Relaxed structures: In3GaAl2N6

In In3GaAl2N6, one N atom in 18 (site 4 of 6) was replaced by C or As. All runs used one cell of 36 atoms, in which the atoms and the lattice relaxed.

C substituting for N (site 4 of 6) in In3GaAl2N6 (P3m1), 1 in 18, spin-polarized, relaxed in PBEsol (Quantum ESPRESSO):
{"group": "P31m", "cell": {"a": 5.757, "c": 16.431}, "sites": [["Al", "1a", 0, 0, 0.6851], ["Al", "2b", "1/3", "2/3", 0.682], ["Al", "3c", 0, 0.6648, 0.8309], ["C", "1a", 0, 0, 0.5665], ["Ga", "1a", 0, 0, 0.9815], ["Ga", "2b", "1/3", "2/3", 0.9825], ["In", "1a", 0, 0, 0.3342], ["In", "2b", "1/3", "2/3", 0.3306], ["In", "3c", 0, 0.6673, 0.5132], ["In", "3c", 0, 0.6684, 0.1505], ["N", "1a", 0, 0, 0.2033], ["N", "1a", 0, 0, 0.8624], ["N", "2b", "1/3", "2/3", 0.2006], ["N", "2b", "1/3", "2/3", 0.5661], ["N", "2b", "1/3", "2/3", 0.8638], ["N", "3c", 0, 0.6629, 0.3827], ["N", "3c", 0, 0.663, 0.7163], ["N", "3c", 0, 0.6674, 0.0183]]}

As substituting for N (site 4 of 6) in In3GaAl2N6 (P3m1), 1 in 18, relaxed in PBEsol (Quantum ESPRESSO):
{"group": "P31m", "cell": {"a": 5.831, "c": 16.545}, "sites": [["Al", "1a", 0, 0, 0.7059], ["Al", "2b", "1/3", "2/3", 0.6837], ["Al", "3c", 0, 0.6574, 0.8349], ["As", "1a", 0, 0, 0.5623], ["Ga", "1a", 0, 0, 0.9809], ["Ga", "2b", "1/3", "2/3", 0.9851], ["In", "1a", 0, 0, 0.3401], ["In", "2b", "1/3", "2/3", 0.3226], ["In", "3c", 0, 0.6134, 0.5058], ["In", "3c", 0, 0.6746, 0.1498], ["N", "1a", 0, 0, 0.2063], ["N", "1a", 0, 0, 0.861], ["N", "2b", "1/3", "2/3", 0.1941], ["N", "2b", "1/3", "2/3", 0.5695], ["N", "2b", "1/3", "2/3", 0.8674], ["N", "3c", 0, 0.6528, 0.3764], ["N", "3c", 0, 0.6592, 0.7214], ["N", "3c", 0, 0.6699, 0.0179]]}
